Relaxed structures: MoReS4

In a sheet of MoReS4, every S atom was replaced by Se or Te. Each began in the structure of MoReS4, and the atoms and the in-plane lattice relaxed within its symmetry.

A sheet of MoReSe4, relaxed in LDA (VASP):
6
Lattice="5.6395 0 0 0 3.1736 0 0 0 16.4956" pbc="T T F"
Se 0.93 1.587 6.458
Se 3.78 0 6.666
Mo 0.158 0 8.248
Re 2.642 1.587 8.248
Se 3.78 0 9.829
Se 0.93 1.587 10.037

A sheet of MoReTe4, unstable to distortion according to a learned potential, relaxed in LDA (VASP):
6
Lattice="6.1398 0 0 0 3.3429 0 0 0 16.8112" pbc="T T F"
Te 1.009 1.671 6.396
Te 4.137 0 6.811
Mo 0.299 0 8.406
Re 2.712 1.671 8.406
Te 4.137 0 10.001
Te 1.009 1.671 10.415

A sheet of MoReSe4, held on the lattice of MoReS4, relaxed in LDA (VASP):
6
Lattice="5.4215 0 0 0 3.0676 0 0 0 16.2667" pbc="T T F"
Se 0.895 1.534 6.299
Se 3.632 0 6.482
Mo 0.132 0 8.133
Re 2.56 1.534 8.133
Se 3.632 0 9.784
Se 0.895 1.534 9.967
